Relaxed structures: PtPd9Bi2

One point defect at a time was put into PtPd9Bi2: Pd vacancy (site 3 of 4); Bi vacancy; Bi interstitial. The perfect cell has 24 atoms. Its lattice was held, and the atoms relaxed.

A neutral Pd vacancy (site 3 of 4) in PtPd9Bi2 (P4/mmm), 24-atom cell, relaxed in r2SCAN:
{"group": "I4mm", "cell": {"a": 5.717, "c": 24.145}, "sites": [["Bi", "4b", 0, 0.5, 0.1617], ["Bi", "4b", 0, 0.5, 0.3382], ["Pd", "2a", 0, 0, 0.0011], ["Pd", "2a", 0, 0, 0.3323], ["Pd", "2a", 0, 0, 0.5003], ["Pd", "2a", 0, 0, 0.6656], ["Pd", "2a", 0, 0, 0.8339], ["Pd", "8c", 0.2488, 0.2488, 0.0811], ["Pd", "8c", 0.2493, 0.2493, 0.2477], ["Pd", "8c", 0.2499, 0.2499, 0.9209], ["Pt", "4b", 0, 0.5, 0.0011]]}

A neutral Pd vacancy (site 3 of 4) in PtPd9Bi2 (P4/mmm), 24-atom cell, relaxed in PBEsol:
{"group": "I4mm", "cell": {"a": 5.664, "c": 24.008}, "sites": [["Bi", "4b", 0, 0.5, 0.1619], ["Bi", "4b", 0, 0.5, 0.3377], ["Pd", "2a", 0, 0, 0.0009], ["Pd", "2a", 0, 0, 0.3324], ["Pd", "2a", 0, 0, 0.5002], ["Pd", "2a", 0, 0, 0.6657], ["Pd", "2a", 0, 0, 0.8344], ["Pd", "8c", 0.2491, 0.2491, 0.0806], ["Pd", "8c", 0.2497, 0.2497, 0.248], ["Pd", "8c", 0.2499, 0.2499, 0.421], ["Pt", "4b", 0, 0.5, 0.001]]}

A neutral Bi vacancy in PtPd9Bi2 (P4/mmm), 24-atom cell, relaxed in r2SCAN:
{"group": "I4mm", "cell": {"a": 5.717, "c": 24.145}, "sites": [["Bi", "2a", 0, 0, 0.335], ["Bi", "2a", 0, 0, 0.6619], ["Bi", "2a", 0, 0, 0.8332], ["Pd", "4b", 0, 0.5, 0.0015], ["Pd", "4b", 0, 0.5, 0.1652], ["Pd", "4b", 0, 0.5, 0.3344], ["Pd", "8c", 0.2457, 0.2457, 0.0822], ["Pd", "8c", 0.2462, 0.2462, 0.247], ["Pd", "8c", 0.2498, 0.2498, 0.4211], ["Pt", "2a", 0, 0, 0.0019], ["Pt", "2a", 0, 0, 0.503]]}

A neutral Bi vacancy in PtPd9Bi2 (P4/mmm), 24-atom cell, relaxed in PBEsol:
{"group": "I4mm", "cell": {"a": 5.664, "c": 24.008}, "sites": [["Bi", "2a", 0, 0, 0.3352], ["Bi", "2a", 0, 0, 0.6623], ["Bi", "2a", 0, 0, 0.8327], ["Pd", "4b", 0, 0.5, 0.0017], ["Pd", "4b", 0, 0.5, 0.1651], ["Pd", "4b", 0, 0.5, 0.3344], ["Pd", "8c", 0.2455, 0.2455, 0.2467], ["Pd", "8c", 0.2457, 0.2457, 0.0821], ["Pd", "8c", 0.25, 0.25, 0.4214], ["Pt", "2a", 0, 0, 0.002], ["Pt", "2a", 0, 0, 0.5031]]}

A neutral Bi interstitial in PtPd9Bi2 (P4/mmm), 24-atom cell, relaxed in r2SCAN (doubtful: the result may have an error that comes from the set-up or the analysis):
{"group": "I4/m", "cell": {"a": 5.717, "c": 24.145}, "sites": [["Bi", "2a", 0, 0, 0], ["Bi", "8g", 0, 0.5, 0.1002], ["Pd", "4e", 0, 0, 0.1064], ["Pd", "4e", 0, 0, 0.2461], ["Pd", "4e", 0, 0, 0.4107], ["Pd", "8h", 0.0992, 0.296, 0.5], ["Pd", "16i", 0.2409, 0.7589, 0.3238], ["Pt", "4d", 0, 0.5, 0.25]]}

A neutral Bi interstitial in PtPd9Bi2 (P4/mmm), 24-atom cell, relaxed in PBEsol (doubtful: the result may have an error that comes from the set-up or the analysis):
{"group": "I4/m", "cell": {"a": 5.664, "c": 24.008}, "sites": [["Bi", "2a", 0, 0, 0], ["Bi", "8g", 0, 0.5, 0.0996], ["Pd", "4e", 0, 0, 0.1065], ["Pd", "4e", 0, 0, 0.2461], ["Pd", "4e", 0, 0, 0.4105], ["Pd", "8h", 0.0999, 0.2953, 0.5], ["Pd", "16i", 0.2409, 0.7591, 0.3238], ["Pt", "4d", 0, 0.5, 0.25]]}
